Monoclinic ReMo3Sb2S4 from first principles

ReMo3Sb2S4 was derived from Mo2SbS2 (P21/m) by replacing 25% of the Mo by Re in an ordered pattern.

How was it computed?
We optimised the atoms and lattice with plane-wave PBE in GPAW, keeping the symmetry. For comparison we relaxed it with the machine-learned potential MACE-MPA-0.

Computing times, on virtual CPUs of a shared server
Method | k-points | One run
PBE (GPAW) | 5×10×4 | 2.9 min on 8 CPUs
SCAN (VASP) | 5×10×4 | not given
MACE-MPA-0 | n/a | under 1 s on 1 CPU
One run is the wall time to compute the 10-atom cell from scratch, at fixed geometry with those k-points, plus any analysis of its bands, orbitals and charges, which differs between methods.

The density of states is a broadened average over interpolated bands, and can be 20% or more from the value at the Fermi level itself. The formation energy's elemental references include the S8 molecule.

Where are the atoms?
The crystal is monoclinic (Pm). Its primitive cell in extended XYZ format, in Å:
10
Lattice="-1.8518 0 -6.3313 0 3.1623 0 9.6281 0 0.0013" pbc="T T T"
S -0.482 2.372 -1.662
S 5.622 2.372 -3.377
S -1.327 0.791 -4.699
S 2.139 0.791 -2.92
Re 0.94 0.791 -0.648
Mo 4.389 0.791 -2.138
Mo 6.835 2.372 -5.703
Mo 3.371 2.372 -4.17
Sb 6.342 0.791 -0.025
Sb 1.425 2.372 -6.311

What is known of its stability?
At 0 K, MACE-MPA-0 finds it unstable, with imaginary vibration in a supercell of 80 atoms (down to 63i cm⁻¹). Its PBE energy of mixing from Mo2SbS2 and Re2SbS2 in the P21/m structure is −13 meV/atom.

What does the calculation predict?
Property | Method and value
Formation energy (eV/atom) | PBE gives −0.458, MACE-MPA-0 gives −0.451
Volume per atom (Å³) | PBE gives 19.28, MACE-MPA-0 gives 19.03
Bulk modulus (GPa) | MACE-MPA-0 gives 80
Density of states within 0.4 eV of E_F (states/eV per atom) | PBE gives 0.33

It has no band gap in PBE, and the states at the Fermi level are mainly Mo d and Re d.